Relaxed structures: LiBGeO4

In LiBGeO4, every B atom was replaced by Al or P. Each began in the structure of LiBGeO4, and the atoms and the lattice relaxed within its symmetry.

LiBGeO4 (I-4), relaxed in LDA (GPAW):
{"group": "I-4", "cell": {"a": 4.478, "c": 6.834}, "sites": [["B", "2d", 0, 0.5, 0.75], ["Ge", "2a", 0, 0, 0], ["Li", "2b", 0, 0, 0.5], ["O", "8g", 0.1747, 0.7109, 0.8668]]}

LiBGeO4 (I-4), relaxed in WC (SIESTA):
{"group": "I-4", "cell": {"a": 4.539, "c": 6.891}, "sites": [["B", "2d", 0, 0.5, 0.75], ["Ge", "2a", 0, 0, 0], ["Li", "2b", 0, 0, 0.5], ["O", "8g", 0.1749, 0.7118, 0.8662]]}

LiAlGeO4 (I-4), relaxed in LDA (GPAW):
{"group": "I-4", "cell": {"a": 4.51, "c": 8.167}, "sites": [["Al", "2d", 0, 0.5, 0.75], ["Ge", "2a", 0, 0, 0], ["Li", "2b", 0, 0, 0.5], ["O", "8g", 0.1953, 0.7402, 0.8802]]}

LiAlGeO4 (I-4), relaxed in WC (SIESTA):
{"group": "I-4", "cell": {"a": 4.602, "c": 8.155}, "sites": [["Al", "2d", 0, 0.5, 0.75], ["Ge", "2a", 0, 0, 0], ["Li", "2b", 0, 0, 0.5], ["O", "8g", 0.1949, 0.7426, 0.879]]}

LiPGeO4 (I-4), unstable to distortion according to a learned potential, relaxed in WC (SIESTA):
{"group": "I-4", "cell": {"a": 5.129, "c": 7.199}, "sites": [["Ge", "2a", 0, 0, 0], ["Li", "2b", 0, 0, 0.5], ["O", "8g", 0.1572, 0.2982, 0.6307], ["P", "2d", 0, 0.5, 0.75]]}

LiPGeO4 (I-4), held on the lattice of LiBGeO4, relaxed in PBEsol (VASP):
{"group": "I-4", "cell": {"a": 4.513, "c": 6.9}, "sites": [["Ge", "2a", 0, 0, 0], ["Li", "2b", 0, 0, 0.5], ["O", "8g", 0.1711, 0.258, 0.643], ["P", "2d", 0, 0.5, 0.75]]}

LiPGeO4 (I-4), held on the lattice of LiBGeO4, relaxed in WC (SIESTA):
{"group": "I-4", "cell": {"a": 4.539, "c": 6.89}, "sites": [["Ge", "2a", 0, 0, 0], ["Li", "2b", 0, 0, 0.5], ["O", "8g", 0.1734, 0.2531, 0.6471], ["P", "2d", 0, 0.5, 0.75]]}
